Trigonal Mg3Cd3SeS5 from first principles

This crystal was built from MgCdS2 (P3m1; itself made from CdS by substitution) by replacing 16.7% of the S by Se in an ordered pattern.

Method
PBE: plane-wave DFT (VASP), gave the structure
PBE0@PBE: hybrid DFT (GPAW), at the PBE geometry
MACE-MPA-0: machine-learned potential, relaxed for itself

Computing times, on virtual CPUs of a shared server
Method | k-points | One run
PBE (VASP) | 4×4×4 | not given
LAK (VASP) | 4×4×4 | not given
PBE0@PBE (GPAW) | 2×3×3 | 3.3 min on 4 CPUs
MACE-MPA-0 | n/a | under 1 s on 1 CPU
One run is the wall time to compute the 12-atom cell from scratch, at fixed geometry with those k-points, plus any analysis of its bands, orbitals and charges, which differs between methods.

The formation energy's elemental references include the S8 molecule.

Structure
data_Mg3Cd3SeS5
_symmetry_space_group_name_H-M 'P31m'
_symmetry_Int_Tables_number 157
_cell_length_a 7.191
_cell_length_b 7.191
_cell_length_c 6.734
_cell_angle_alpha 90
_cell_angle_beta 90
_cell_angle_gamma 120
loop_
_atom_site_label
_atom_site_fract_x
_atom_site_fract_y
_atom_site_fract_z
Mg1 0 0 0.4797
Mg2 0.3333 0.6667 0.4989
Se1 0 0 0.8657
S1 0.3333 0.6667 0.866
S2 0 0.3366 0.3885
Cd1 0 0.3436 0.0071

Stability
At 0 K, MACE-MPA-0 finds no imaginary vibration in a supercell of 24 atoms.

Properties
Band gap (eV): PBE gives 1.74, PBE0@PBE gives 3.34
Formation energy (eV/atom): PBE gives −1.010, MACE-MPA-0 gives −1.016
Volume per atom (Å³): PBE gives 25.13, MACE-MPA-0 gives 25.36
Bulk modulus (GPa): MACE-MPA-0 gives 48
Harmonic-mean electron mass (m_e): PBE gives 0.182

In PBE the gap is direct in this ordered cell; the valence edge is mainly S p and Se p; the conduction edge is mainly Cd s and S s. Local-orbital PBE in the program CP2K has no result, as it failed a test of convergence.